Crystal record: Hf5Ta3V4 (I4mm)

Hf5Ta3V4 was derived from Ta2Mo (P4/nmm) by replacing Mo by V, then replacing 62.5% of the Ta by Hf in an ordered pattern.

The geometry is from r2SCAN (our DFT code, 500 eV cutoff) under symmetry constraints. Values from the hybrid HSE06 (our DFT code) and PBEsol (our DFT code) follow a separate relaxation.

Computing times, on virtual CPUs of a shared AMD EPYC server
Method | k-points | One run
r2SCAN (our DFT code) | 6×6×6 | 2.1 min on 1 CPU
PBEsol (our DFT code) | 6×6×6 | 1.9 min on 1 CPU
LAK (VASP) | 6×6×6 | not given
MS0 (VASP) | 6×6×6 | not given
HSEsol (our DFT code) | 6×6×6 | 78 s on 12 CPUs
HSE06 (our DFT code) | 6×6×6 | 88 s on 12 CPUs
One run is the wall time to compute the 12-atom cell from scratch, at fixed geometry with those k-points, plus any analysis of its bands, orbitals and charges, which differs between methods.

HSE06 tends to make a metal's bands too wide and its moments too large, so a GGA is often nearer to measurement. The density of states is a broadened average over interpolated bands, and can be 20% or more from the value at the Fermi level itself.

Property | Method and value
Formation energy (eV/atom) | r2SCAN gives 0.127, HSE06 gives 0.129, PBEsol gives 0.121
Volume per atom (Å³) | r2SCAN gives 18.19, HSE06 gives 18.41, PBEsol gives 17.67
Bulk modulus (GPa) | PBEsol gives 145
Density of states within 0.4 eV of E_F (states/eV per atom) | r2SCAN gives 1.23, HSE06 gives 0.89, PBEsol gives 1.32

It has no band gap in r2SCAN, and the states at the Fermi level are mainly Hf d, V d and Ta d. It has none in HSEsol or HSE06 either.

At 0 K, PBEsol finds no imaginary vibration at the zone centre, though the machine-learned potential PET-OMat-S finds it unstable, with imaginary vibration at the zone centre (down to 35i cm⁻¹). In r2SCAN it is unstable against its elements.

data_Hf5Ta3V4
_symmetry_space_group_name_H-M 'I4mm'
_symmetry_Int_Tables_number 107
_cell_length_a 4.563
_cell_length_b 4.563
_cell_length_c 20.968
_cell_angle_alpha 90
_cell_angle_beta 90
_cell_angle_gamma 90
loop_
_atom_site_label
_atom_site_fract_x
_atom_site_fract_y
_atom_site_fract_z
V1 0 0 0.9754
V2 0 0 0.4751
V3 0 0.5 0.026
Ta1 0 0 0.7899
Hf1 0 0 0.2919
Ta2 0 0.5 0.206
Hf2 0 0 0.1158
Hf3 0 0 0.6163
Hf4 0 0.5 0.3858